Relaxed structures: SnSi4C5

Biaxial strain was applied to SnSi4C5 in the (11-20) plane. Positive strain is tensile. Indices refer to the conventional cell of the ordered crystal (R3m). The atoms and the rest of the lattice relaxed, so that the only stress is the imposed one.

SnSi4C5 (R3m), +1.2% biaxial strain in the (11-20) plane, relaxed in PBEsol (VASP):
{"group": "Cm", "cell": {"a": 5.563, "b": 3.16, "c": 13.355, "beta": 97.98}, "sites": [["C", "2a", 0.003, 0, 0.009], ["C", "2a", 0.11, 0.5, 0.8205], ["C", "2a", 0.1301, 0, 0.3925], ["C", "2a", 0.3619, 0.5, 0.582], ["C", "2a", 0.3975, 0, 0.2001], ["Si", "2a", 0.0496, 0, 0.153], ["Si", "2a", 0.155, 0.5, 0.9616], ["Si", "2a", 0.1791, 0, 0.5368], ["Si", "2a", 0.4466, 0, 0.3448], ["Sn", "2a", 0.4172, 0.5, 0.7498]]}

SnSi4C5 (R3m), +2.4% biaxial strain in the (11-20) plane, relaxed in PBEsol (VASP):
{"group": "Cm", "cell": {"a": 5.629, "b": 3.148, "c": 13.514, "beta": 97.98}, "sites": [["C", "2a", 0.0031, 0, 0.0091], ["C", "2a", 0.1125, 0.5, 0.8207], ["C", "2a", 0.1296, 0, 0.3926], ["C", "2a", 0.3628, 0.5, 0.582], ["C", "2a", 0.3957, 0, 0.2002], ["Si", "2a", 0.0485, 0, 0.1528], ["Si", "2a", 0.1557, 0.5, 0.9614], ["Si", "2a", 0.1792, 0, 0.5365], ["Si", "2a", 0.4454, 0, 0.3446], ["Sn", "2a", 0.4175, 0.5, 0.7501]]}

SnSi4C5 (R3m), +3.6% biaxial strain in the (11-20) plane, relaxed in PBEsol (VASP):
{"group": "Cm", "cell": {"a": 5.695, "b": 3.139, "c": 13.672, "beta": 97.98}, "sites": [["C", "2a", 0.1056, 0.5, 0.7997], ["C", "2a", 0.1367, 0, 0.4181], ["C", "2a", 0.3709, 0.5, 0.6074], ["C", "2a", 0.3854, 0, 0.179], ["C", "2a", 0.4968, 0.5, 0.9908], ["Si", "2a", 0.0554, 0.5, 0.6556], ["Si", "2a", 0.3207, 0.5, 0.4637], ["Si", "2a", 0.3438, 0, 0.0388], ["Si", "2a", 0.4524, 0.5, 0.8474], ["Sn", "2a", 0.0824, 0, 0.2495]]}

SnSi4C5 (R3m), +3.6% biaxial strain in the (11-20) plane, other dimensions held, relaxed in PBEsol (VASP):
{"group": "Cm", "cell": {"a": 5.695, "b": 3.174, "c": 13.672, "beta": 97.98}, "sites": [["C", "2a", 0.1041, 0.5, 0.7998], ["C", "2a", 0.1374, 0, 0.4181], ["C", "2a", 0.3705, 0.5, 0.6074], ["C", "2a", 0.3874, 0, 0.1793], ["C", "2a", 0.4968, 0.5, 0.9909], ["Si", "2a", 0.0544, 0.5, 0.6555], ["Si", "2a", 0.3208, 0.5, 0.4635], ["Si", "2a", 0.3444, 0, 0.0388], ["Si", "2a", 0.4516, 0.5, 0.8474], ["Sn", "2a", 0.0825, 0, 0.2492]]}
